Relaxed structures: ZrTa2C3

The Zr and Ta atoms of ZrTa2C3 were arranged in different patterns on the sites that they share. All patterns used one cell of 12 atoms with 6 of these sites, and the atoms and the lattice relaxed.

ZrTa2C3 (C2/m), C2/m order with 50% unlike pairs, relaxed in PBEsol (VASP):
{"group": "C2/m", "cell": {"a": 16.563, "b": 3.191, "c": 5.526, "beta": 109.44}, "sites": [["C", "2a", 0, 0, 0], ["C", "2d", 0, 0.5, 0.5], ["C", "4i", 0.1681, 0, 0.4942], ["C", "4i", 0.1704, 0.5, 0.0117], ["Ta", "4i", 0.0838, 0.5, 0.2526], ["Ta", "4i", 0.2491, 0.5, 0.747], ["Zr", "4i", 0.0852, 0, 0.7537]]}

ZrTa2C3 (C2/m), C2/m order with 44% unlike pairs, relaxed in PBEsol (VASP):
{"group": "C2/m", "cell": {"a": 16.551, "b": 3.189, "c": 5.535, "beta": 109.44}, "sites": [["C", "4i", 0.0802, 0.5, 0.7418], ["C", "4i", 0.0813, 0, 0.2527], ["C", "4i", 0.2481, 0, 0.7344], ["Ta", "2b", 0, 0.5, 0], ["Ta", "2c", 0, 0, 0.5], ["Ta", "4i", 0.165, 0.5, 0.4982], ["Zr", "4i", 0.1659, 0, 0.0002]]}

ZrTa2C3 (C2/m), relaxed in PBEsol (VASP):
{"group": "C2/m", "cell": {"a": 5.524, "b": 3.19, "c": 7.823, "beta": 90.01}, "sites": [["C", "2a", 0, 0, 0], ["C", "4i", 0.1667, 0.5, 0.6783], ["Ta", "4i", 0.1657, 0.5, 0.162], ["Zr", "2c", 0, 0, 0.5]]}
